Relaxed structures: ZnAuSb

Biaxial strain was applied to ZnAuSb in the (0001) plane. Positive strain is tensile. Indices refer to the conventional cell of the ordered crystal (P63mc). The atoms and the rest of the lattice relaxed, so that the only stress is the imposed one.

ZnAuSb (P63mc), -3% biaxial strain in the (0001) plane, relaxed in PBEsol (VASP):
{"group": "P6_3mc", "cell": {"a": 4.183, "c": 8.248}, "sites": [["Au", "2b", "1/3", "2/3", 0.1154], ["Sb", "2b", "1/3", "2/3", 0.7793], ["Zn", "2a", 0, 0, 0.489]]}

ZnAuSb (P63mc), -1.5% biaxial strain in the (0001) plane, relaxed in PBEsol (VASP):
{"group": "P6_3mc", "cell": {"a": 4.247, "c": 8.099}, "sites": [["Au", "2b", "1/3", "2/3", 0.1143], ["Sb", "2b", "1/3", "2/3", 0.7747], ["Zn", "2a", 0, 0, 0.4947]]}

ZnAuSb (P63mc), +1.5% biaxial strain in the (0001) plane, relaxed in PBEsol (VASP):
{"group": "P6_3mc", "cell": {"a": 4.377, "c": 7.836}, "sites": [["Au", "2b", "1/3", "2/3", 0.1056], ["Sb", "2b", "1/3", "2/3", 0.7574], ["Zn", "2a", 0, 0, 0.0207]]}

ZnAuSb (P63mc), +3% biaxial strain in the (0001) plane, relaxed in PBEsol (VASP):
{"group": "P6_3mc", "cell": {"a": 4.441, "c": 7.772}, "sites": [["Au", "2b", "1/3", "2/3", 0.0961], ["Sb", "2b", "1/3", "2/3", 0.746], ["Zn", "2a", 0, 0, 0.0416]]}

ZnAuSb (P63mc), +3% biaxial strain in the (0001) plane, other dimensions held, relaxed in PBEsol (VASP):
{"group": "P6_3mc", "cell": {"a": 4.441, "c": 7.944}, "sites": [["Au", "2b", "1/3", "2/3", 0.0919], ["Sb", "2b", "1/3", "2/3", 0.7455], ["Zn", "2a", 0, 0, 0.0463]]}
